Relaxed structures: Zr3TiN4

In Zr3TiN4, every Zr atom was replaced by Mo or Hf. Each began in the structure of Zr3TiN4, and the atoms and the lattice relaxed within its symmetry.

Zr3TiN4 (R-3m), relaxed in LDA (SIESTA):
{"group": "R-3m", "cell": {"a": 3.152, "c": 30.806}, "sites": [["N", "6c", 0, 0, 0.1291], ["N", "6c", 0, 0, 0.3766], ["Ti", "3b", 0, 0, 0.5], ["Zr", "3a", 0, 0, 0], ["Zr", "6c", 0, 0, 0.247]]}

Mo3TiN4 (R-3m), unstable to distortion according to a learned potential, relaxed in LDA (SIESTA):
{"group": "R-3m", "cell": {"a": 2.908, "c": 31.483}, "sites": [["Mo", "3a", 0, 0, 0], ["Mo", "6c", 0, 0, 0.2448], ["N", "6c", 0, 0, 0.1293], ["N", "6c", 0, 0, 0.3767], ["Ti", "3b", 0, 0, 0.5]]}

Hf3TiN4 (R-3m), relaxed in PBEsol (VASP):
{"group": "R-3m", "cell": {"a": 3.136, "c": 30.582}, "sites": [["Hf", "3a", 0, 0, 0], ["Hf", "6c", 0, 0, 0.2473], ["N", "6c", 0, 0, 0.1275], ["N", "6c", 0, 0, 0.3764], ["Ti", "3b", 0, 0, 0.5]]}

Hf3TiN4 (R-3m), relaxed in LDA (SIESTA):
{"group": "R-3m", "cell": {"a": 3.119, "c": 30.418}, "sites": [["Hf", "3a", 0, 0, 0], ["Hf", "6c", 0, 0, 0.2473], ["N", "6c", 0, 0, 0.1277], ["N", "6c", 0, 0, 0.3764], ["Ti", "3b", 0, 0, 0.5]]}

Mo3TiN4 (R-3m), held on the lattice of Zr3TiN4, relaxed in PBEsol (VASP):
{"group": "R-3m", "cell": {"a": 3.166, "c": 30.95}, "sites": [["Mo", "3a", 0, 0, 0], ["Mo", "6c", 0, 0, 0.2459], ["N", "6c", 0, 0, 0.1267], ["N", "6c", 0, 0, 0.3743], ["Ti", "3b", 0, 0, 0.5]]}

Mo3TiN4 (R-3m), held on the lattice of Zr3TiN4, relaxed in LDA (SIESTA):
{"group": "R-3m", "cell": {"a": 3.152, "c": 30.806}, "sites": [["Mo", "3a", 0, 0, 0], ["Mo", "6c", 0, 0, 0.2459], ["N", "6c", 0, 0, 0.1269], ["N", "6c", 0, 0, 0.3746], ["Ti", "3b", 0, 0, 0.5]]}
